Relaxed structures: Zr2S3Se

In Zr2S3Se, one Se atom in 6 was replaced by P or Te. All runs used one cell of 36 atoms, in which the atoms and the lattice relaxed.

Zr2S3Se (C2/m), relaxed in r2SCAN+D3(BJ) (our DFT code):
{"group": "C2/m", "cell": {"a": 16.01, "b": 3.708, "c": 12.4, "beta": 128.25}, "sites": [["S", "4i", 0.0639, 0, 0.1947], ["S", "4i", 0.1851, 0, 0.5515], ["S", "4i", 0.187, 0.5, 0.055], ["Se", "4i", 0.066, 0.5, 0.6867], ["Zr", "4i", 0.125, 0, 0.8795], ["Zr", "4i", 0.1269, 0.5, 0.3738]]}

Zr2S3Se (C2/m), relaxed in rVV10 (our DFT code):
{"group": "C2/m", "cell": {"a": 15.991, "b": 3.742, "c": 12.402, "beta": 127.68}, "sites": [["S", "4i", 0.0653, 0, 0.1936], ["S", "4i", 0.1834, 0, 0.5511], ["S", "4i", 0.1862, 0.5, 0.0561], ["Se", "4i", 0.0672, 0.5, 0.686], ["Zr", "4i", 0.1246, 0, 0.8805], ["Zr", "4i", 0.1272, 0.5, 0.3731]]}

Zr2S3Se (C2/m), relaxed in r2SCAN+rVV10 (our DFT code):
{"group": "C2/m", "cell": {"a": 16.062, "b": 3.711, "c": 12.443, "beta": 128.4}, "sites": [["S", "4i", 0.0636, 0, 0.195], ["S", "4i", 0.1854, 0, 0.5516], ["S", "4i", 0.1871, 0.5, 0.0547], ["Se", "4i", 0.0658, 0.5, 0.6867], ["Zr", "4i", 0.125, 0, 0.8793], ["Zr", "4i", 0.1268, 0.5, 0.374]]}

Zr2S3Se (C2/m), relaxed in HSE06+D3(BJ) (our DFT code):
{"group": "C2/m", "cell": {"a": 15.62, "b": 3.655, "c": 11.951, "beta": 127.39}, "sites": [["S", "4i", 0.0648, 0, 0.189], ["S", "4i", 0.1835, 0, 0.5541], ["S", "4i", 0.1879, 0.5, 0.0615], ["Se", "4i", 0.0662, 0.5, 0.6837], ["Zr", "4i", 0.1247, 0, 0.8812], ["Zr", "4i", 0.1272, 0.5, 0.3723]]}

Zr2S3Se (C2/m), relaxed in LDA (CP2K):
{"group": "C2/m", "cell": {"a": 15.387, "b": 3.631, "c": 12.159, "beta": 127.47}, "sites": [["S", "4i", 0.0681, 0, 0.1942], ["S", "4i", 0.1801, 0, 0.5494], ["S", "4i", 0.183, 0.5, 0.0544], ["Se", "4i", 0.0701, 0.5, 0.6868], ["Zr", "4i", 0.1249, 0, 0.8794], ["Zr", "4i", 0.1273, 0.5, 0.3727]]}

P substituting for Se in Zr2S3Se (C2/m), 1 in 6, relaxed in r2SCAN+D3(BJ) (our DFT code):
36
Lattice="8.0942 -5.5417 -0.5007 -8.0942 -5.5417 0.5007 -0.1566 5.5417 -9.5551" pbc="T T T"
S 5.317 -1.847 -9.318
S -2.752 -3.711 -8.828
S -2.752 0.016 -8.828
Zr 2.831 -1.847 -8.612
Zr 2.871 1.837 -8.595
Zr -5.223 0.01 -8.095
S 0.446 -5.542 -7.772
S 0.423 -1.847 -7.764
S 0.446 1.847 -7.772
Se 3.473 -3.685 -6.745
Se 3.473 -0.009 -6.745
Se -4.614 -1.847 -6.216
Zr 0.865 -3.685 -6.026
Zr 0.865 -0.009 -6.026
S 6.563 -1.847 -5.725
Zr -7.227 -1.847 -5.553
S -1.539 -3.707 -5.227
S -1.539 0.013 -5.227
S 1.387 -5.545 -4.331
S 1.378 -1.847 -4.33
Zr 7.072 -3.697 -4.009
S -6.707 -3.691 -3.831
Zr -1.022 -5.539 -3.508
Zr -1.082 -1.847 -3.481
Se 4.466 -3.681 -3.33
Se -3.629 -5.555 -2.829
P -3.546 -1.847 -2.771
S -0.585 -7.389 -1.779
S -0.588 -3.711 -1.779
S -0.588 0.017 -1.779
Zr 5.059 -5.59 -1.516
Zr -3.035 -3.646 -1.016
Zr -2.993 -7.389 -0.934
S 2.574 -5.533 -0.735
S 2.609 -1.847 -0.728
S -5.52 -3.703 -0.234

P substituting for Se in Zr2S3Se (C2/m), 1 in 6, relaxed in rVV10 (our DFT code):
36
Lattice="8.0423 -5.5888 -0.5326 -8.0423 -5.5888 0.5326 -0.1255 5.5888 -9.6776" pbc="T T T"
S 5.345 -1.863 -9.437
S -2.674 -3.746 -8.925
S -2.674 0.02 -8.925
Zr 2.836 -1.863 -8.74
Zr 2.862 1.854 -8.732
Zr -5.18 0.009 -8.199
S 0.425 -5.586 -7.877
S 0.408 -1.863 -7.867
S 0.425 1.861 -7.877
Se 3.507 -3.723 -6.842
Se 3.507 -0.003 -6.842
Se -4.531 -1.863 -6.294
Zr 0.865 -3.715 -6.112
Zr 0.865 -0.011 -6.112
S 6.504 -1.863 -5.803
Zr -7.175 -1.863 -5.614
S -1.548 -3.744 -5.278
S -1.548 0.018 -5.278
S 1.426 -5.594 -4.408
S 1.406 -1.863 -4.4
Zr 7.051 -3.729 -4.074
S -6.616 -3.721 -3.875
Zr -0.992 -5.585 -3.541
Zr -1.081 -1.863 -3.518
Se 4.411 -3.712 -3.377
Se -3.631 -5.603 -2.845
P -3.547 -1.863 -2.784
S -0.532 -7.452 -1.798
S -0.533 -3.742 -1.804
S -0.533 0.016 -1.804
Zr 5.048 -5.647 -1.545
Zr -2.994 -3.668 -1.012
Zr -2.947 -7.452 -0.917
S 2.531 -5.587 -0.757
S 2.567 -1.863 -0.756
S -5.512 -3.728 -0.225

P substituting for Se in Zr2S3Se (C2/m), 1 in 6, relaxed in r2SCAN+rVV10 (our DFT code):
36
Lattice="8.1146 -5.545 -0.4864 -8.1146 -5.545 0.4864 -0.1754 5.545 -9.5814" pbc="T T T"
S 5.312 -1.848 -9.334
S -2.779 -3.713 -8.86
S -2.779 0.016 -8.86
Zr 2.824 -1.848 -8.629
Zr 2.862 1.839 -8.614
Zr -5.253 0.01 -8.127
S 0.435 -5.544 -7.788
S 0.413 -1.848 -7.78
S 0.435 1.848 -7.788
Se 3.468 -3.688 -6.759
Se 3.468 -0.008 -6.759
Se -4.64 -1.848 -6.248
Zr 0.858 -3.687 -6.039
Zr 0.858 -0.01 -6.039
S 6.572 -1.848 -5.725
Zr -7.256 -1.848 -5.581
S -1.55 -3.71 -5.242
S -1.55 0.014 -5.242
S 1.38 -5.549 -4.343
S 1.37 -1.848 -4.34
Zr 7.082 -3.699 -4.007
S -6.734 -3.693 -3.857
Zr -1.032 -5.543 -3.52
Zr -1.096 -1.848 -3.494
Se 4.473 -3.684 -3.327
Se -3.642 -5.558 -2.841
P -3.561 -1.848 -2.783
S -0.593 -7.393 -1.788
S -0.595 -3.713 -1.79
S -0.595 0.017 -1.79
Zr 5.071 -5.594 -1.51
Zr -3.043 -3.648 -1.024
Zr -3.004 -7.393 -0.944
S 2.583 -5.538 -0.728
S 2.617 -1.848 -0.723
S -5.532 -3.704 -0.242

P substituting for Se in Zr2S3Se (C2/m), 1 in 6, relaxed in LDA (CP2K):
36
Lattice="7.811 -5.4184 -0.4898 -7.811 -5.4184 0.4898 -0.155 5.4184 -9.4107" pbc="T T T"
S 5.18 -1.806 -9.149
S -2.606 -3.632 -8.682
S -2.606 0.02 -8.682
Zr 2.734 -1.806 -8.481
Zr 2.759 1.797 -8.472
Zr -5.052 0.009 -7.983
S 0.362 -5.416 -7.674
S 0.345 -1.806 -7.664
S 0.362 1.804 -7.674
Se 3.4 -3.609 -6.626
Se 3.4 -0.003 -6.626
Se -4.404 -1.806 -6.121
Zr 0.815 -3.604 -5.947
Zr 0.815 -0.009 -5.947
S 6.276 -1.806 -5.629
Zr -6.989 -1.806 -5.483
S -1.546 -3.629 -5.143
S -1.546 0.017 -5.143
S 1.394 -5.424 -4.274
S 1.373 -1.806 -4.264
Zr 6.839 -3.615 -3.934
S -6.417 -3.607 -3.784
Zr -0.972 -5.416 -3.444
Zr -1.044 -1.806 -3.426
Se 4.254 -3.602 -3.284
Se -3.557 -5.429 -2.794
P -3.477 -1.806 -2.739
S -0.502 -7.225 -1.735
S -0.501 -3.629 -1.74
S -0.501 0.016 -1.74
Zr 4.891 -5.465 -1.482
Zr -2.92 -3.566 -0.992
Zr -2.882 -7.225 -0.92
S 2.437 -5.416 -0.736
S 2.469 -1.806 -0.734
S -5.374 -3.615 -0.246

Te substituting for Se in Zr2S3Se (C2/m), 1 in 6, relaxed in r2SCAN+D3(BJ) (our DFT code):
36
Lattice="7.9854 -5.5747 -0.4135 -7.9854 -5.5747 0.4135 -0.2841 5.5747 -9.8661" pbc="T T T"
S 5.193 -1.858 -9.62
S -2.808 -3.691 -9.19
S -2.808 -0.026 -9.19
Zr 2.721 -1.858 -8.809
Zr 2.711 1.858 -8.83
Zr -5.274 0.001 -8.416
S 0.299 -5.564 -7.963
S 0.317 -1.858 -7.951
S 0.299 1.847 -7.963
Se 3.369 -3.725 -6.977
Se 3.369 0.008 -6.977
Se -4.651 -1.858 -6.571
Zr 0.778 -3.718 -6.231
Zr 0.778 0.002 -6.231
Zr -7.244 -1.858 -5.854
S 6.355 -1.858 -5.757
S -1.597 -3.71 -5.336
S -1.597 -0.006 -5.336
S 1.302 -5.583 -4.549
S 1.352 -1.858 -4.546
S -6.683 -3.708 -4.136
Zr 6.913 -3.712 -4.064
Zr -1.072 -5.579 -3.65
Zr -1.006 -1.858 -3.627
Se 4.345 -3.716 -3.275
Te -3.832 -1.858 -3.001
Se -3.641 -5.575 -2.862
S -0.586 -7.433 -1.93
S -0.58 -3.721 -1.92
S -0.58 0.005 -1.92
Zr 5.033 -5.549 -1.398
Zr -2.987 -7.433 -1.039
Zr -2.952 -3.742 -0.984
S 2.549 -5.578 -0.626
S 2.538 -1.858 -0.647
S -5.436 -3.713 -0.213

Te substituting for Se in Zr2S3Se (C2/m), 1 in 6, relaxed in rVV10 (our DFT code):
36
Lattice="7.988 -5.6273 -0.4566 -7.988 -5.6273 0.4566 -0.2335 5.6273 -9.9132" pbc="T T T"
S 5.264 -1.876 -9.674
S -2.744 -3.723 -9.203
S -2.744 -0.029 -9.203
Zr 2.75 -1.876 -8.872
Zr 2.742 1.874 -8.899
Zr -5.246 0.001 -8.443
S 0.306 -5.613 -8.026
S 0.325 -1.876 -8.01
S 0.306 1.861 -8.026
Se 3.424 -3.762 -7.016
Se 3.424 0.01 -7.016
Se -4.603 -1.876 -6.568
Zr 0.797 -3.754 -6.271
Zr 0.797 0.002 -6.271
Zr -7.235 -1.876 -5.865
S 6.361 -1.876 -5.818
S -1.591 -3.742 -5.352
S -1.591 -0.01 -5.352
S 1.343 -5.639 -4.582
S 1.397 -1.876 -4.574
S -6.645 -3.74 -4.125
Zr 6.946 -3.747 -4.113
Zr -1.042 -5.632 -3.656
Zr -0.969 -1.876 -3.626
Se 4.341 -3.755 -3.326
Te -3.832 -1.876 -3.001
Se -3.647 -5.624 -2.87
S -0.544 -7.503 -1.919
S -0.535 -3.757 -1.906
S -0.535 0.006 -1.906
Zr 5.063 -5.601 -1.415
Zr -2.97 -7.503 -1.026
Zr -2.925 -3.778 -0.959
S 2.537 -5.633 -0.661
S 2.521 -1.876 -0.683
S -5.451 -3.746 -0.205

Te substituting for Se in Zr2S3Se (C2/m), 1 in 6, relaxed in r2SCAN+rVV10 (our DFT code):
36
Lattice="8.0165 -5.5802 -0.4008 -8.0165 -5.5802 0.4008 -0.3019 5.5802 -9.8827" pbc="T T T"
S 5.193 -1.86 -9.632
S -2.839 -3.694 -9.214
S -2.839 -0.026 -9.214
Zr 2.719 -1.86 -8.816
Zr 2.709 1.86 -8.837
Zr -5.307 0.001 -8.436
S 0.293 -5.569 -7.973
S 0.311 -1.86 -7.961
S 0.293 1.849 -7.973
Se 3.366 -3.728 -6.983
Se 3.366 0.008 -6.983
Se -4.683 -1.86 -6.589
Zr 0.773 -3.722 -6.238
Zr 0.773 0.002 -6.238
Zr -7.279 -1.86 -5.873
S 6.377 -1.86 -5.755
S -1.607 -3.715 -5.348
S -1.607 -0.005 -5.348
S 1.295 -5.589 -4.553
S 1.343 -1.86 -4.55
S -6.721 -3.711 -4.152
Zr 6.933 -3.716 -4.059
Zr -1.084 -5.584 -3.658
Zr -1.019 -1.86 -3.637
Se 4.361 -3.718 -3.274
Te -3.852 -1.86 -3.015
Se -3.656 -5.582 -2.873
S -0.597 -7.44 -1.936
S -0.592 -3.724 -1.926
S -0.592 0.004 -1.926
Zr 5.047 -5.555 -1.396
Zr -3.003 -7.44 -1.048
Zr -2.97 -3.746 -0.995
S 2.561 -5.584 -0.619
S 2.552 -1.86 -0.639
S -5.455 -3.716 -0.218

Te substituting for Se in Zr2S3Se (C2/m), 1 in 6, relaxed in HSE06+D3(BJ) (our DFT code):
36
Lattice="7.7835 -5.4942 -0.5001 -7.7835 -5.4942 0.5001 -0.1571 5.4942 -9.6173" pbc="T T T"
S 5.216 -1.831 -9.372
S -2.588 -3.633 -8.863
S -2.588 -0.029 -8.863
Zr 2.73 1.831 -8.658
Zr 2.742 -1.831 -8.635
Zr -5.054 0.001 -8.158
S 0.323 -5.48 -7.828
S 0.341 -1.831 -7.815
S 0.323 1.817 -7.828
Se 3.391 -3.674 -6.814
Se 3.391 0.012 -6.814
Se -4.431 -1.831 -6.322
Zr 0.813 -3.663 -6.101
Zr 0.813 0.001 -6.101
S 6.209 -1.831 -5.717
Zr -7.014 -1.831 -5.643
S -1.536 -3.648 -5.203
S -1.536 -0.015 -5.203
S 1.361 -5.505 -4.434
S 1.421 -1.831 -4.428
Zr 6.796 -3.66 -4.036
S -6.422 -3.652 -3.933
Zr -0.988 -5.497 -3.536
Zr -0.906 -1.831 -3.5
Se 4.242 -3.67 -3.274
Te -3.707 -1.831 -2.903
Se -3.541 -5.487 -2.774
S -0.486 -7.326 -1.825
S -0.47 -3.675 -1.81
S -0.47 0.012 -1.81
Zr 4.946 -5.47 -1.404
Zr -2.882 -7.326 -0.967
Zr -2.837 -3.687 -0.904
S 2.458 -5.5 -0.706
S 2.44 -1.831 -0.726
S -5.325 -3.657 -0.206
